Computed properties of AlGaB2O6 (R-3)

This crystal was modelled from GaBO3 (R-3c) by making a 1 + 1 superlattice of Ga and Al (0001) planes.

Method
Structure relaxed by PBEsol in the program VASP. Also run on that structure: G0W0@PBE (VASP) and MS2 (GPAW). Relaxed separately: the machine-learned potential MACE-MPA-0.

Computing times, on virtual CPUs of a shared server
Method | k-points | One run
PBEsol (VASP) | 7×7×7 | not given
MS2 (GPAW) | 7×7×7 | 3.6 min on 4 CPUs
HSE06@PBE (GPAW) | 4×4×4 | 3.7 min on 2 CPUs
G0W0@PBE (VASP) | 3×3×3 | not given
MACE-MPA-0 | n/a | under 1 s on 1 CPU
One run is the wall time to compute the 10-atom cell from scratch, at fixed geometry with those k-points, plus any analysis of its bands, orbitals and charges, which differs between methods.

The G0W0@PBE gap is rough, as its k-mesh is coarse.

Properties
Property | Method and value
Band gap (eV) | PBEsol gives 4.94, G0W0@PBE gives 7.59, MS2 gives 5.35
Formation energy (eV/atom) | PBEsol gives −2.529, MACE-MPA-0 gives −2.575
Volume per atom (Å³) | PBEsol gives 8.27, MACE-MPA-0 gives 8.60
Bulk modulus (GPa) | MACE-MPA-0 gives 197
Harmonic-mean hole mass (m_e) | PBEsol gives 1.34

In PBEsol the gap is direct; the valence edge is mainly O p; the conduction edge is mainly Ga s and O s.

Stability
At 0 K, MACE-MPA-0 finds no imaginary vibration in a supercell of 80 atoms.

Structure
data_AlGaB2O6
_symmetry_space_group_name_H-M 'R-3'
_symmetry_Int_Tables_number 148
_cell_length_a 4.534
_cell_length_b 4.534
_cell_length_c 13.94
_cell_angle_alpha 90
_cell_angle_beta 90
_cell_angle_gamma 120
loop_
_atom_site_label
_atom_site_fract_x
_atom_site_fract_y
_atom_site_fract_z
B1 0 0 0.2482
O1 0.0097 0.3097 0.2481
Al1 0 0 0.5
Ga1 0 0 0

Al has 6 O at 1.92 Å; Ga has 6 O at 2.00 Å; B has 3 O at 1.38 Å.